Relaxed structures: GdN

Hydrostatic pressure was applied to GdN. The atoms and the lattice relaxed at each pressure.

GdN (Fm-3m), at 4 GPa, spin-polarized, relaxed in PBEsol (VASP):
{"group": "Fm-3m", "cell": {"a": 4.886}, "sites": [["Gd", "4a", 0, 0, 0], ["N", "4b", 0, 0, 0.5]]}

GdN (Fm-3m), at 8 GPa, spin-polarized, relaxed in PBEsol (VASP):
{"group": "Fm-3m", "cell": {"a": 4.85}, "sites": [["Gd", "4a", 0, 0, 0], ["N", "4b", 0, 0, 0.5]]}

GdN (Fm-3m), at 12 GPa, spin-polarized, relaxed in PBEsol (VASP):
{"group": "Fm-3m", "cell": {"a": 4.818}, "sites": [["Gd", "4a", 0, 0, 0], ["N", "4b", 0, 0, 0.5]]}
